Relaxed structures: AgVO3

In AgVO3, one Ag atom in 8 (site 2 of 4) was replaced by Zn, Au or Hg. All runs used one cell of 40 atoms, in which the atoms and the lattice relaxed.

AgVO3 (P1), relaxed in r2SCAN:
40
Lattice="0.0001 7.1067 -0.0003 2.0228 0.0003 -7.7519 -9.0498 -1.7768 0.0018" pbc="T T T"
Ag -3.529 0.001 -7.047
Ag -3.529 3.554 -7.048
O -1.3 1.777 -6.842
O -1.3 5.33 -6.842
O -6.006 0 -6.611
O -6.006 3.554 -6.611
Ag -0.293 0 -5.678
Ag -0.293 3.553 -5.678
V -6.303 0 -4.957
V -6.303 3.553 -4.957
O -3.96 0 -4.852
O 1.056 1.777 -4.895
O -3.96 3.553 -4.852
O 1.056 5.33 -4.895
O -6.041 1.777 -4.467
O -6.041 5.33 -4.467
O -1.628 0 -3.611
O -1.628 3.553 -3.611
V -3.265 0 -3.345
V -3.265 3.553 -3.345
Ag -0.156 1.777 -2.876
Ag -0.156 5.33 -2.876
O -5.763 0 -2.839
O -3.578 1.777 -2.806
O -5.763 3.553 -2.839
O -3.578 5.33 -2.806
V -6.103 1.777 -2.351
V -6.103 5.33 -2.351
O -7.739 1.777 -2.101
O -7.739 5.33 -2.101
O -3.303 0 -1.195
O -3.303 3.553 -1.195
O -5.433 1.777 -0.803
O -1.316 1.777 -0.817
O -5.432 5.33 -0.803
O -1.315 5.33 -0.817
V -3.001 1.777 -0.742
V -3.001 5.33 -0.742
Ag -9.035 1.777 -0.008
Ag -9.035 5.33 -0.009

AgVO3 (started in P1), relaxed in PBEsol (doubtful: it relaxed to a cell whose proportions differ from the given one's by over 8%):
{"group": "Cm", "cell": {"a": 17.889, "b": 3.551, "c": 7.921, "beta": 104.57}, "sites": [["Ag", "2a", 0.2017, 0.5, 0.0881], ["Ag", "2a", 0.4031, 0.5, 0.2653], ["Ag", "2a", 0.4501, 0, 0.6294], ["Ag", "2a", 0.4987, 0.5, 0.0009], ["O", "2a", 0.0431, 0, 0.7345], ["O", "2a", 0.0694, 0.5, 0.1441], ["O", "2a", 0.101, 0, 0.4254], ["O", "2a", 0.1421, 0.5, 0.636], ["O", "2a", 0.1918, 0, 0.902], ["O", "2a", 0.2085, 0.5, 0.3685], ["O", "2a", 0.2607, 0, 0.6355], ["O", "2a", 0.3011, 0.5, 0.8443], ["O", "2a", 0.3336, 0, 0.1209], ["O", "2a", 0.3575, 0.5, 0.5294], ["O", "2a", 0.4173, 0, 0.8884], ["O", "2a", 0.4859, 0, 0.3744], ["V", "2a", 0.0798, 0.5, 0.362], ["V", "2a", 0.1304, 0, 0.6986], ["V", "2a", 0.2702, 0.5, 0.5661], ["V", "2a", 0.3238, 0, 0.9033]]}

AgVO3 (P1), relaxed in HSE06 (doubtful: it relaxed to a cell whose proportions differ from the given one's by over 8%):
40
Lattice="0.0005 7.0686 -0.0001 2.2895 0.0002 -7.7505 -10.0788 -1.7677 0.0446" pbc="T T T"
Ag -7.676 1.767 -7.63
Ag -7.676 5.301 -7.631
Ag -4.046 0 -6.997
O -1.342 1.768 -7.047
Ag -4.046 3.534 -6.998
O -1.342 5.302 -7.047
O -6.702 0 -6.355
O -6.702 3.535 -6.355
Ag -0.425 0 -5.756
Ag -0.425 3.535 -5.756
O 1.161 1.767 -4.962
O 1.161 5.302 -4.963
V -7.277 0 -4.805
O -4.082 -0.001 -4.764
V -7.277 3.534 -4.806
O -4.082 3.534 -4.764
O -6.921 1.767 -4.323
O -6.921 5.301 -4.323
O -1.647 0 -3.717
O -1.647 3.534 -3.717
V -3.263 0 -3.37
V -3.263 3.534 -3.37
Ag -0.161 1.767 -2.873
Ag -0.161 5.302 -2.873
O -6.806 0 -2.795
O -3.561 1.767 -2.809
O -6.806 3.534 -2.795
O -3.561 5.301 -2.809
V -7.123 1.767 -2.272
V -7.123 5.301 -2.272
O -8.736 1.767 -1.959
O -8.736 5.301 -1.959
O -3.417 0 -1.298
O -3.417 3.534 -1.298
O -6.339 1.767 -0.827
V -3.043 1.767 -0.839
O -6.339 5.301 -0.827
V -3.043 5.301 -0.839
O -1.395 1.767 -0.734
O -1.395 5.301 -0.734

Zn substituting for Ag (site 2 of 4) in AgVO3 (P1), 1 in 8, spin-polarized, relaxed in r2SCAN:
40
Lattice="-0.0256 7.0741 -0.0635 2.0078 0.0613 -7.7325 -8.9662 -1.7364 0.0204" pbc="T T T"
Ag 1.939 3.579 -7.716
Ag -3.644 3.706 -7.17
Ag -3.48 0.158 -6.992
O -1.19 1.573 -6.804
O -1.214 5.789 -6.812
O -5.919 0.048 -6.623
O -6.06 3.571 -6.607
Ag -0.223 3.493 -5.682
Zn -0.31 0.087 -5.527
V -6.214 -0.013 -4.967
O -3.878 3.481 -4.995
V -6.423 3.575 -4.967
O 0.827 5.506 -4.968
O 0.913 1.516 -4.942
O -4.056 0.084 -4.792
O -5.986 5.261 -4.455
O -6.264 1.847 -4.434
O -1.581 0.025 -3.847
O -1.6 3.586 -3.696
V -3.25 3.561 -3.485
V -3.194 0.035 -3.364
Ag -0.104 1.808 -2.889
O -3.525 5.309 -2.893
Ag -0.188 5.314 -2.878
O -5.74 0.047 -2.828
O -3.479 1.844 -2.822
O -5.63 3.551 -2.834
V -6.011 5.337 -2.393
V -6.065 1.81 -2.334
O -7.632 5.289 -2.094
O -7.676 1.859 -1.977
O -3.216 0.048 -1.332
O -1.287 1.831 -0.888
O -3.292 3.601 -0.948
O -1.318 5.355 -0.862
O -5.3 1.795 -0.814
O -5.292 5.389 -0.846
V -2.97 1.812 -0.729
V -2.998 5.39 -0.728
Ag -8.915 -1.724 -0.022

Zn substituting for Ag (site 2 of 4) in AgVO3 (P1), 1 in 8, spin-polarized, relaxed in PBEsol (doubtful: it relaxed to a cell whose proportions differ from the given one's by over 8%):
40
Lattice="0.0018 7.0742 0.0068 1.9895 -0.0068 -7.6186 -8.8778 -1.7708 0.0062" pbc="T T T"
Ag 1.897 3.531 -7.54
Ag -3.511 3.525 -6.966
Ag -3.475 -0.019 -6.925
O -1.128 1.485 -6.641
O -1.128 5.561 -6.623
O -5.962 0.002 -6.519
O -5.971 3.533 -6.512
Ag -0.346 3.523 -5.646
Zn -0.334 0.002 -5.469
V -6.237 -0.021 -4.853
O -3.997 0.061 -4.791
O 0.893 1.55 -4.803
O -3.938 3.475 -4.834
V -6.25 3.559 -4.845
O 0.891 5.531 -4.795
O -6.152 1.772 -4.354
O -5.877 5.301 -4.349
O -1.542 -0.01 -3.792
O -1.585 3.541 -3.641
V -3.171 0 -3.34
V -3.221 3.527 -3.329
O -5.636 0.011 -2.753
O -3.462 1.766 -2.775
Ag -0.122 1.791 -2.819
O -5.585 3.517 -2.762
O -3.494 5.3 -2.804
Ag -0.137 5.28 -2.812
V -5.98 1.764 -2.263
V -5.91 5.302 -2.285
O -7.534 5.282 -1.991
O -7.596 1.783 -1.915
O -3.156 -0.01 -1.28
O -3.216 3.534 -1.092
O -1.21 1.77 -0.863
O -1.216 5.293 -0.847
V -2.914 1.743 -0.718
O -5.213 1.756 -0.727
O -5.19 5.308 -0.722
V -2.921 5.321 -0.696
Ag -8.852 5.306 -0.017

Au substituting for Ag (site 2 of 4) in AgVO3 (P1), 1 in 8, relaxed in r2SCAN:
40
Lattice="-0.3391 7.1055 -0.0132 2.016 -0.0827 -7.7521 -9.142 -1.3537 -0.05" pbc="T T T"
Ag -3.849 3.61 -7.062
Ag -3.556 0.074 -7.022
O -1.554 2.025 -6.897
O -1.441 5.586 -6.855
O -6.116 0.213 -6.613
O -6.36 3.754 -6.606
Au -0.06 -0.072 -5.845
Ag -0.505 3.457 -5.65
V -6.398 0.154 -4.983
O -4.141 0.221 -4.87
O 0.995 1.385 -4.888
V -6.579 3.705 -4.942
O -4.302 3.774 -4.88
O 0.906 4.862 -4.729
O -6.251 1.885 -4.453
O -6.451 5.484 -4.459
O -1.827 0.369 -3.6
O -1.965 3.861 -3.649
V -3.593 3.818 -3.372
V -3.453 0.277 -3.349
Ag -0.573 5.708 -3.199
Ag -0.36 1.959 -2.995
O -5.836 0.162 -2.803
O -3.828 2.043 -2.809
O -6.025 3.72 -2.833
O -3.964 5.583 -2.837
V -6.311 1.926 -2.339
V -6.448 5.489 -2.32
O -7.937 1.864 -2.076
O -8.07 5.445 -2.045
O -3.418 0.269 -1.212
O -3.587 3.849 -1.214
O -1.643 5.647 -1.055
O -1.524 2.116 -0.857
O -5.641 1.962 -0.794
V -3.206 2.072 -0.777
O -5.753 5.506 -0.774
V -3.291 5.619 -0.821
Ag 0.023 0.147 -0.124
Ag -0.195 3.704 -0.083

Au substituting for Ag (site 2 of 4) in AgVO3 (P1), 1 in 8, relaxed in PBEsol (doubtful: it relaxed to a cell whose proportions differ from the given one's by over 8%):
40
Lattice="-0.3723 7.1133 -0.0239 1.9934 -0.0814 -7.6474 -9.0674 -1.3088 -0.0567" pbc="T T T"
Ag -3.569 0.106 -6.965
Ag -3.874 3.646 -7.003
O -1.503 2.055 -6.768
O -1.456 5.595 -6.745
O -6.099 0.22 -6.562
O -6.377 3.773 -6.556
Au -0.067 -0.079 -5.753
Ag -0.493 3.473 -5.575
V -6.346 0.174 -4.919
V -6.556 3.73 -4.882
O -4.316 3.798 -4.862
O -4.13 0.24 -4.849
O 0.966 1.355 -4.79
O 0.846 4.84 -4.618
O -6.223 1.908 -4.398
O -6.434 5.505 -4.405
O -1.812 0.407 -3.563
O -1.97 3.913 -3.622
V -3.444 0.307 -3.314
V -3.6 3.852 -3.343
Ag -0.616 5.783 -3.188
Ag -0.37 2.001 -2.98
O -5.768 0.186 -2.763
O -3.82 2.072 -2.795
O -5.98 3.745 -2.791
O -3.976 5.618 -2.821
V -6.252 1.948 -2.311
V -6.409 5.514 -2.302
O -7.874 1.868 -2.023
O -8.029 5.464 -2.005
O -3.391 0.305 -1.196
O -3.576 3.881 -1.212
O -1.649 5.694 -1.076
O -1.498 2.156 -0.898
O -5.559 1.996 -0.754
V -3.194 2.109 -0.77
V -3.31 5.659 -0.822
O -5.696 5.542 -0.743
Ag -0.032 0.176 -0.146
Ag -0.274 3.726 -0.085

Hg substituting for Ag (site 2 of 4) in AgVO3 (P1), 1 in 8, spin-polarized, relaxed in r2SCAN:
40
Lattice="0.0005 7.1129 0.003 1.9222 -0.003 -7.8047 -9.0373 -1.7787 -0.1134" pbc="T T T"
Ag -7.107 1.775 -7.882
Ag 1.88 -0.002 -7.758
Ag -3.626 -0.012 -7.183
Ag -3.603 3.553 -7.162
O -1.448 1.847 -6.994
O -1.452 5.255 -6.999
O -6.086 -0.007 -6.706
O -6.085 3.564 -6.712
Hg -0.309 -0.008 -5.806
Ag -0.353 3.558 -5.78
V -6.331 0.013 -5.043
O -3.98 -0.02 -4.962
V -6.317 3.545 -5.047
O -4.026 3.577 -4.948
O 1.014 1.861 -4.823
O 1.024 5.253 -4.82
O -6.018 1.775 -4.557
O -6.116 5.336 -4.552
O -1.649 0.002 -3.706
O -1.672 3.553 -3.734
V -3.297 -0.003 -3.452
V -3.301 3.557 -3.449
O -5.779 -0.006 -2.927
O -3.607 1.769 -2.913
Ag -0.195 1.793 -2.866
O -5.792 3.56 -2.919
O -3.593 5.342 -2.902
Ag -0.188 5.318 -2.867
V -6.111 1.777 -2.434
V -6.145 5.333 -2.43
O -7.741 1.77 -2.167
O -7.774 5.339 -2.145
O -3.309 -0.001 -1.268
O -3.321 3.553 -1.336
O -5.432 1.776 -0.891
O -1.341 1.787 -0.868
O -5.448 5.333 -0.896
O -1.338 5.322 -0.871
V -3.032 1.788 -0.843
V -3.028 5.321 -0.848

Hg substituting for Ag (site 2 of 4) in AgVO3 (P1), 1 in 8, spin-polarized, relaxed in PBEsol (doubtful: it relaxed to a cell whose proportions differ from the given one's by over 8%):
40
Lattice="0.0055 7.112 0.0032 1.8999 -0.0019 -7.7117 -8.9364 -1.7849 -0.1128" pbc="T T T"
Ag 1.835 -0.002 -7.666
Ag 1.879 3.553 -7.667
Ag -3.607 -0.016 -7.116
Ag -3.571 3.55 -7.094
O -1.374 1.858 -6.878
O -1.374 5.239 -6.881
O -6.067 -0.01 -6.654
O -6.069 3.565 -6.659
Hg -0.294 -0.006 -5.751
Ag -0.318 3.559 -5.712
V -6.269 0.01 -4.977
V -6.256 3.543 -4.981
O -3.973 -0.02 -4.943
O -4.015 3.568 -4.932
O 0.959 1.858 -4.734
O 0.969 5.265 -4.728
O -5.974 1.773 -4.496
O -6.056 5.334 -4.489
O -1.63 -0.002 -3.692
O -1.651 3.545 -3.717
V -3.278 -0.007 -3.424
V -3.28 3.552 -3.423
O -5.691 -0.008 -2.878
O -3.583 1.765 -2.892
O -5.703 3.556 -2.869
O -3.567 5.336 -2.884
Ag -0.189 1.791 -2.829
Ag -0.181 5.319 -2.828
V -6.02 1.774 -2.394
V -6.047 5.33 -2.391
O -7.648 1.767 -2.105
O -7.674 5.338 -2.083
O -3.254 -0.006 -1.26
O -3.264 3.548 -1.328
O -1.283 1.777 -0.89
O -1.279 5.317 -0.895
O -5.325 1.773 -0.837
V -2.99 1.785 -0.837
O -5.332 5.328 -0.844
V -2.984 5.314 -0.841
